Computed properties of IrFe4Ru4 (I4/mmm)

This crystal was derived from IrNi8 (I4/mmm) by replacing Ni by Ru, then replacing 50% of the Ru by Fe in an ordered pattern.

We optimised the atoms and lattice with plane-wave PBEsol, keeping the symmetry. We then ran the hybrid HSE06 on the result. For comparison we relaxed it with the machine-learned potential PET-OMat-S and r2SCAN.

Computing times, on virtual CPUs of a shared AMD EPYC server
Method | k-points | One run
PBEsol | 9×9×9 | 96 s on 1 CPU
r2SCAN | 9×9×9 | 89 s on 1 CPU
HSE06 | 9×9×9 | 5.2 min on 16 CPUs
PET-OMat-S | n/a | under 1 s on 1 CPU
PBEsol+DMFT (w2dynamics) | 10×10×10 | not given
One run is the wall time to compute the 9-atom cell from scratch, at fixed geometry with those k-points, plus any analysis of its bands, orbitals and charges, which differs between methods. DMFT's k-points and times are for primitive cells, which can have fewer atoms, and one run covers its bands and all the iterations of its loop.

HSE06 tends to make a metal's bands too wide and its moments too large, so a GGA is often nearer to measurement. The density of states is a broadened average over interpolated bands, and can be 20% or more from the value at the Fermi level itself. Bulk IrFe4Ru4 was computed with parallel spins. At its relaxed geometry under PBEsol, the lower of two antiparallel starts ends within 15 meV per magnetic atom, so the true order is left open. A review of the runs doubts the formation energy from HSE06, as the result may owe much to the strain of another method's geometry.

The crystal is tetragonal (I4/mmm). Its primitive cell in POSCAR format:
IrFe4Ru4
1.0
-3.8904 3.8904 1.8153
3.8904 -3.8904 1.8153
3.8904 3.8904 -1.8153
Fe Ru Ir
4 4 1
Direct
0.3327 0.3327 0.6654
0.6673 0.6673 0.3346
0.3327 0.6673 0
0.6673 0.3327 0
0 0.3315 0.3315
0 0.6685 0.6685
0.3315 0 0.3315
0.6685 0 0.6685
0 0 0

Property | Method and value
Formation energy (eV/atom) | PBEsol gives 0.081, PET-OMat-S gives 0.099
Spin moment per atom (μB) | PBEsol gives 0.57, HSE06 gives 1.32, r2SCAN gives 1.24
Volume per atom (Å³) | PBEsol gives 12.21, PET-OMat-S gives 12.34
Bulk modulus (GPa) | PET-OMat-S gives 250
Density of states within 0.4 eV of E_F (states/eV per atom) | PBEsol gives 1.19, HSE06 gives 0.55, r2SCAN gives 1.00

It has no band gap in PBEsol, and the states at the Fermi level are mainly Fe d and Ru d. It has none in HSE06 either. Dynamical mean-field theory (PBEsol+DMFT in w2dynamics; U = 6.6 eV and J = 0.82 eV on Fe d; U = 4.7 eV and J = 0.62 eV on Ru d) describes the paramagnet at 600 K. Such results depend on U and J. The paramagnet is a Fermi liquid. It has a mass enhancement of 2.0 and unscreened d moments of up to 1.0 μB.

At 0 K, PET-OMat-S finds no imaginary vibration in a supercell of 72 atoms. In PBEsol it is unstable against its elements.